Orthorhombic Ba4SeTe3 from first principles

Ba4SeTe3 was built from Pb4SeTe3 (Cmmm) by replacing Pb by Ba.

Method
Our DFT code relaxed the cell in PBEsol, with our DFT code's soft PAW datasets, plane waves to 420 eV, Gaussian smearing of 0.02 eV. That geometry also served for G0W0@r2SCAN (VASP).

Computing times, on virtual CPUs of a shared AMD EPYC server
Method | k-points | One run
PBEsol (our DFT code) | 3×3×5 | 27 s on 1 CPU
r2SCAN (our DFT code) | 3×3×5 | 43 s on 1 CPU
mBEEF (VASP) | 3×3×5 | not given
HSE06 (VASP) | 2×2×3 | not given
HISS (our DFT code) | 2×2×3 | 64 s on 1 CPU
G0W0@r2SCAN (VASP) | 2×2×4 | not given
QSGW (VASP) | 1×1×2 | not given
One run is the wall time to compute the 8-atom cell from scratch, at fixed geometry with those k-points, plus any analysis of its bands, orbitals and charges, which differs between methods.

The G0W0@r2SCAN gap is rough, as its basis and k-mesh aren't fully converged. Spin-orbit coupling is left out of the properties listed below, though the crystal holds Te. For the thermal conductivity, force constants were fitted to randomly displaced supercells, with k-meshes of their own, for the phonons' Boltzmann equation with three-phonon, four-phonon and isotope scattering. The crystal is perfect, ordered and at its 0 K volume, and conduction and scattering by electrons are left out. With r2SCAN or PBEsol, half of about 90 measured crystals came within a fifth and nine in ten within a factor of 2, not counting the softest and most anharmonic, for which no value is given. Heat that tunnels between modes is added, by Wigner's formula. A random alloy can conduct several times less than an ordered one, and tens of times less if its masses differ widely. A learned potential lacks long-range dipole forces, and is typically 10 to 25% from DFT.

Structure
The crystal is orthorhombic (Cmmm). Its primitive cell in fractional coordinates:
a, b, c = 8.386, 8.386, 4.838 Å; α, β, γ = 90°, 90°, 109.44°
Se 0 0 0.5
Te 0.5 0.5 0.5
Te 0 0.5 0
Te 0.5 0 0
Ba 0.2403 0.2403 0
Ba 0.7597 0.7597 0
Ba 0.7552 0.2448 0.5
Ba 0.2448 0.7552 0.5

Properties
Band gap (eV): PBEsol gives 1.48, G0W0@r2SCAN gives 2.68
Formation energy (eV/atom): PBEsol gives −1.851
Volume per atom (Å³): PBEsol gives 40.11
Mean lattice thermal conductivity at 300 K (W/(m K)): PBEsol gives 4.10

In PBEsol the gap is direct; the valence edge is mainly Te p; the conduction edge is mainly Ba d. QSGW tends to overestimate gaps. The self-consistent QSGW in the program VASP gives a band gap of 2.84 eV.

Stability
At 0 K, PBEsol finds no imaginary vibration at the zone centre.